Relaxed structures: YNbO4

In YNbO4, every Y atom was replaced by Sc or Lu. Each began in the structure of YNbO4, and the atoms and the lattice relaxed within its symmetry.

YNbO4 (I41/a), relaxed in BEEF-vdW (VASP):
{"group": "I4_1/a", "origin": 2, "cell": {"a": 5.246, "c": 11.165}, "sites": [["Nb", "4a", 0, 0.25, 0.125], ["O", "16f", 0.1722, 0.0026, 0.7871], ["Y", "4b", 0, 0.25, 0.625]]}

ScNbO4 (I41/a), relaxed in BEEF-vdW (VASP):
{"group": "I4_1/a", "origin": 2, "cell": {"a": 5.046, "c": 10.716}, "sites": [["Nb", "4a", 0, 0.25, 0.125], ["O", "16f", 0.196, 0.0075, 0.7864], ["Sc", "4b", 0, 0.25, 0.625]]}

ScNbO4 (I41/a), held on the lattice of YNbO4, relaxed in HSE06 (VASP):
{"group": "I4_1/a", "origin": 2, "cell": {"a": 5.185, "c": 10.972}, "sites": [["Nb", "4a", 0, 0.25, 0.125], ["O", "16f", 0.1849, 0.0075, 0.7908], ["Sc", "4b", 0, 0.25, 0.625]]}

ScNbO4 (I41/a), held on the lattice of YNbO4, relaxed in PBEsol (VASP):
{"group": "I4_1/a", "origin": 2, "cell": {"a": 5.17, "c": 10.877}, "sites": [["Nb", "4a", 0, 0.25, 0.125], ["O", "16f", 0.1876, 0.0082, 0.7889], ["Sc", "4b", 0, 0.25, 0.625]]}

ScNbO4 (I41/a), held on the lattice of YNbO4, relaxed in r2SCAN (VASP):
{"group": "I4_1/a", "origin": 2, "cell": {"a": 5.199, "c": 10.98}, "sites": [["Nb", "4a", 0, 0.25, 0.125], ["O", "16f", 0.186, 0.008, 0.79], ["Sc", "4b", 0, 0.25, 0.625]]}

ScNbO4 (I41/a), held on the lattice of YNbO4, relaxed in BEEF-vdW (VASP):
{"group": "I4_1/a", "origin": 2, "cell": {"a": 5.246, "c": 11.164}, "sites": [["Nb", "4a", 0, 0.25, 0.125], ["O", "16f", 0.187, 0.0082, 0.793], ["Sc", "4b", 0, 0.25, 0.625]]}
